Relaxed structures: AlAsSiS

Sheets with different numbers of (0001) layers were taken from layered AlAsSiS, stacked as in the bulk. Indices refer to the conventional cell of the ordered crystal (P3m1). Each sheet stands free in vacuum, and its atoms and in-plane lattice relaxed.

AlAsSiS (P3m1), relaxed in rVV10 (our DFT code):
{"group": "P3m1", "cell": {"a": 3.699, "c": 7.805}, "sites": [["Al", "1a", 0, 0, 0.9807], ["As", "1b", "1/3", "2/3", 0.4369], ["S", "1c", "2/3", "1/3", 0.8551], ["Si", "1a", 0, 0, 0.2936]]}

AlAsSiS (P3m1), relaxed in r2SCAN+D4+SOC (our DFT code):
{"group": "P3m1", "cell": {"a": 3.638, "c": 7.92}, "sites": [["Al", "1a", 0, 0, 0.9846], ["As", "1b", "1/3", "2/3", 0.4292], ["S", "1c", "2/3", "1/3", 0.8615], ["Si", "1a", 0, 0, 0.2909]]}

A sheet of AlAsSiS (P3m1), 1 layer, relaxed in HSE06+D3 (VASP):
4
Lattice="3.6263 0 0 -1.8132 3.1405 0 0 0 17.541" pbc="T T F"
S 1.813 1.047 6.502
Al 0 0 7.498
Si 0 0 9.922
As 0 2.094 11.02

A sheet of AlAsSiS (P3m1), 1 layer, relaxed in rVV10 (our DFT code):
4
Lattice="3.6894 0 0 -1.8447 3.1951 0 0 0 17.541" pbc="T T F"
S 1.845 1.065 6.489
Al 0 0 7.484
Si 0 0 9.924
As 0 2.13 11.046

A sheet of AlAsSiS (P3m1), 1 layer, relaxed in r2SCAN+D3(BJ) (our DFT code):
4
Lattice="3.6328 0 0 -1.8164 3.1461 0 0 0 17.541" pbc="T T F"
S 1.816 1.049 6.506
Al 0 0 7.499
Si 0 0 9.921
As 0 2.097 11.018

A sheet of AlAsSiS (P3m1), 1 layer, relaxed in r2SCAN+D4+SOC (our DFT code):
4
Lattice="3.635 0 0 -1.8175 3.148 0 0 0 17.541" pbc="T T F"
S 1.817 1.049 6.506
Al 0 0 7.498
Si 0 0 9.921
As 0 2.099 11.017

A sheet of AlAsSiS (P3m1), 2 layers, relaxed in HSE06+D3 (VASP):
8
Lattice="3.6256 0 0 -1.8128 3.1399 0 0 0 25.3429" pbc="T T F"
S 1.813 1.047 6.409
Al 0 0 7.405
Si 0 0 9.829
As 0 2.093 10.924
S 1.813 1.047 14.401
Al 0 0 15.394
Si 0 0 17.816
As 0 2.093 18.915

A sheet of AlAsSiS (P3m1), 2 layers, relaxed in rVV10 (our DFT code):
8
Lattice="3.6942 0 0 -1.8471 3.1992 0 0 0 25.3429" pbc="T T F"
S 1.847 1.066 6.484
Al 0 0 7.475
Si 0 0 9.916
As 0 2.133 11.036
S 1.847 1.066 14.302
Al 0 0 15.294
Si 0 0 17.733
As 0 2.133 18.854

A sheet of AlAsSiS (P3m1), 2 layers, relaxed in r2SCAN+D3(BJ) (our DFT code):
8
Lattice="3.6337 0 0 -1.8168 3.1468 0 0 0 25.3429" pbc="T T F"
S 1.817 1.049 6.475
Al 0 0 7.467
Si 0 0 9.889
As 0 2.098 10.984
S 1.817 1.049 14.343
Al 0 0 15.332
Si 0 0 17.753
As 0 2.098 18.849

A sheet of AlAsSiS (P3m1), 2 layers, relaxed in r2SCAN+D4+SOC (our DFT code):
8
Lattice="3.6367 0 0 -1.8183 3.1494 0 0 0 25.3429" pbc="T T F"
S 1.818 1.05 6.436
Al 0 0 7.427
Si 0 0 9.85
As 0 2.1 10.945
S 1.818 1.05 14.382
Al 0 0 15.371
Si 0 0 17.793
As 0 2.1 18.889

A sheet of AlAsSiS (P3m1), 3 layers, relaxed in HSE06+D3 (VASP):
12
Lattice="3.6263 0 0 -1.8131 3.1405 0 0 0 33.1448" pbc="T T F"
S 1.813 1.047 6.251
Al 0 0 7.247
Si 0 0 9.671
As 0 2.094 10.767
S 1.813 1.047 14.307
Al 0 0 15.3
Si 0 0 17.722
As 0 2.094 18.818
S 1.813 1.047 22.361
Al 0 0 23.354
Si 0 0 25.777
As 0 2.094 26.876

A sheet of AlAsSiS (P3m1), 3 layers, relaxed in rVV10 (our DFT code):
12
Lattice="3.6961 0 0 -1.8481 3.2009 0 0 0 33.1448" pbc="T T F"
S 1.848 1.067 6.483
Al 0 0 7.474
Si 0 0 9.915
As 0 2.134 11.034
S 1.848 1.067 14.296
Al 0 0 15.285
Si 0 0 17.726
As 0 2.134 18.844
S 1.848 1.067 22.106
Al 0 0 23.097
Si 0 0 25.536
As 0 2.134 26.656

A sheet of AlAsSiS (P3m1), 3 layers, relaxed in r2SCAN+D3(BJ) (our DFT code):
12
Lattice="3.6344 0 0 -1.8172 3.1475 0 0 0 33.1448" pbc="T T F"
S 1.817 1.049 6.456
Al 0 0 7.447
Si 0 0 9.869
As 0 2.098 10.963
S 1.817 1.049 14.314
Al 0 0 15.302
Si 0 0 17.722
As 0 2.098 18.815
S 1.817 1.049 22.165
Al 0 0 23.154
Si 0 0 25.574
As 0 2.098 26.67

A sheet of AlAsSiS (P3m1), 3 layers, relaxed in r2SCAN+D4+SOC (our DFT code):
12
Lattice="3.6372 0 0 -1.8186 3.1499 0 0 0 33.1448" pbc="T T F"
S 1.819 1.05 6.38
Al 0 0 7.37
Si 0 0 9.793
As 0 2.1 10.887
S 1.819 1.05 14.313
Al 0 0 15.301
Si 0 0 17.723
As 0 2.1 18.817
S 1.819 1.05 22.241
Al 0 0 23.229
Si 0 0 25.651
As 0 2.1 26.746
